Relaxed structures: Mg2TaPd9

One point defect at a time was put into Mg2TaPd9: Pd vacancy (site 1 of 4); Pd vacancy (site 2 of 4); N interstitial. The perfect cell has 24 atoms. Its lattice was held, and the atoms relaxed.

A neutral Pd vacancy (site 1 of 4) in Mg2TaPd9 (P4/mmm), 24-atom cell, relaxed in r2SCAN:
{"group": "I4/mmm", "cell": {"a": 5.55, "c": 23.714}, "sites": [["Mg", "8g", 0, 0.5, 0.1677], ["Pd", "2a", 0, 0, 0], ["Pd", "4e", 0, 0, 0.1626], ["Pd", "4e", 0, 0, 0.3367], ["Pd", "8f", 0.25, 0.25, 0.25], ["Pd", "16m", 0.2443, 0.2443, 0.4231], ["Ta", "4c", 0, 0.5, 0]]}

A neutral Pd vacancy (site 1 of 4) in Mg2TaPd9 (P4/mmm), 24-atom cell, relaxed in PBEsol:
{"group": "I4/mmm", "cell": {"a": 5.517, "c": 23.538}, "sites": [["Mg", "8g", 0, 0.5, 0.1673], ["Pd", "2a", 0, 0, 0], ["Pd", "4e", 0, 0, 0.1632], ["Pd", "4e", 0, 0, 0.3363], ["Pd", "8f", 0.25, 0.25, 0.25], ["Pd", "16m", 0.2446, 0.2446, 0.4225], ["Ta", "4c", 0, 0.5, 0]]}

A neutral Pd vacancy (site 2 of 4) in Mg2TaPd9 (P4/mmm), 24-atom cell, relaxed in r2SCAN:
{"group": "Fmmm", "cell": {"a": 7.849, "b": 7.849, "c": 23.714}, "sites": [["Mg", "16m", 0, 0.2375, 0.4207], ["Pd", "4a", 0, 0, 0], ["Pd", "8d", 0.25, 0, 0.25], ["Pd", "8e", 0.25, 0.25, 0], ["Pd", "8i", 0, 0, 0.17], ["Pd", "8i", 0, 0, 0.3311], ["Pd", "16j", 0.25, 0.25, 0.1689], ["Pd", "16n", 0.2437, 0, 0.0845], ["Ta", "8c", 0, 0.25, 0.25]]}

A neutral Pd vacancy (site 2 of 4) in Mg2TaPd9 (P4/mmm), 24-atom cell, relaxed in PBEsol:
{"group": "Fmmm", "cell": {"a": 7.803, "b": 7.803, "c": 23.538}, "sites": [["Mg", "16m", 0, 0.2366, 0.4208], ["Pd", "4a", 0, 0, 0], ["Pd", "8d", 0.25, 0, 0.25], ["Pd", "8e", 0.25, 0.25, 0], ["Pd", "8i", 0, 0, 0.1697], ["Pd", "8i", 0, 0, 0.3314], ["Pd", "16j", 0.25, 0.25, 0.1686], ["Pd", "16n", 0.2425, 0, 0.0843], ["Ta", "8c", 0, 0.25, 0.25]]}

A neutral N interstitial in Mg2TaPd9 (P4/mmm), 24-atom cell, relaxed in r2SCAN:
{"group": "I4mm", "cell": {"a": 5.55, "c": 23.714}, "sites": [["Mg", "2a", 0, 0, 0.1717], ["Mg", "2a", 0, 0, 0.3321], ["Mg", "2a", 0, 0, 0.6718], ["Mg", "2a", 0, 0, 0.8308], ["N", "2a", 0, 0, 0.5781], ["Pd", "4b", 0, 0.5, 0.1674], ["Pd", "4b", 0, 0.5, 0.3343], ["Pd", "4b", 0, 0.5, 0.4991], ["Pd", "8c", 0.2374, 0.2374, 0.0827], ["Pd", "8c", 0.2483, 0.2483, 0.9181], ["Pd", "8c", 0.2494, 0.2494, 0.251], ["Ta", "2a", 0, 0, 0.494], ["Ta", "2a", 0, 0, 0.9966]]}

A neutral N interstitial in Mg2TaPd9 (P4/mmm), 24-atom cell, relaxed in PBEsol:
{"group": "I4mm", "cell": {"a": 5.517, "c": 23.538}, "sites": [["Mg", "2a", 0, 0, 0.1714], ["Mg", "2a", 0, 0, 0.3324], ["Mg", "2a", 0, 0, 0.6723], ["Mg", "2a", 0, 0, 0.831], ["N", "2a", 0, 0, 0.5786], ["Pd", "4b", 0, 0.5, 0.1676], ["Pd", "4b", 0, 0.5, 0.3341], ["Pd", "4b", 0, 0.5, 0.4989], ["Pd", "8c", 0.2387, 0.2387, 0.0827], ["Pd", "8c", 0.2483, 0.2483, 0.9178], ["Pd", "8c", 0.2493, 0.2493, 0.2511], ["Ta", "2a", 0, 0, 0.4937], ["Ta", "2a", 0, 0, 0.9969]]}
